GaSc3Se3Te3 (Pm)

GaSc3Se3Te3 was derived from InSb3Se3Te3 (Pm; itself made from Sb2Te3 by substitution) by replacing In by Ga, then replacing Sb by Sc.

How was it computed?
Structure relaxed by r2SCAN+rVV10 in our DFT code. Also run on that structure: the hybrid HSE06 (VASP). Relaxed separately: rVV10 (our DFT code).

Computing times, on virtual CPUs of a shared AMD EPYC server
Method | k-points | One run
r2SCAN+rVV10 (our DFT code) | 4×6×3 | 93 s on 1 CPU
rVV10 (our DFT code) | 4×6×3 | 68 s on 1 CPU
HSE06 (VASP) | 2×4×2 | not given
One run is the wall time to compute the 10-atom cell from scratch, at fixed geometry with those k-points, plus any analysis of its bands, orbitals and charges, which differs between methods.

An atom moved by 0.8 Å as the cell relaxed, so its bonds may not be those that it was built with. Spin-orbit coupling is left out of the properties listed below, though the crystal holds Te.

Where are the atoms?
The crystal is monoclinic (Pm). Its primitive cell in JSON:
{"lattice_angstrom": [[6.7605, 0.0, -0.0587], [0.0, 4.0381, 0.0], [-2.3543, 0.0, 10.1962]], "species": ["Se", "Se", "Se", "Ga", "Sc", "Sc", "Sc", "Te", "Te", "Te"], "fractional": [[0.9691, 0.0, 0.0362], [0.2516, 0.5, 0.3218], [0.7873, 0.5, 0.7163], [0.1502, 0.5, 0.7467], [0.6586, 0.0, 0.841], [0.3485, 0.0, 0.1897], [0.8774, 0.5, 0.1906], [0.7458, 0.0, 0.3453], [0.2755, 0.0, 0.6295], [0.436, 0.5, 0.983]]}

What is known of its stability?
At 0 K, r2SCAN+rVV10 finds no imaginary vibration at the zone centre.

What does the calculation predict?
Property | Method and value
Band gap (eV) | r2SCAN+rVV10 gives 0.52, HSE06 gives 0.94, rVV10 gives 0.16
Formation energy (eV/atom) | r2SCAN+rVV10 gives −1.362, rVV10 gives −1.137
Volume per atom (Å³) | r2SCAN+rVV10 gives 27.78, rVV10 gives 28.44
Bulk modulus (GPa) | rVV10 gives 30

In r2SCAN+rVV10 the gap is indirect; the valence edge is mainly Te p and Se p; the conduction edge is mainly Sc d and Ga s.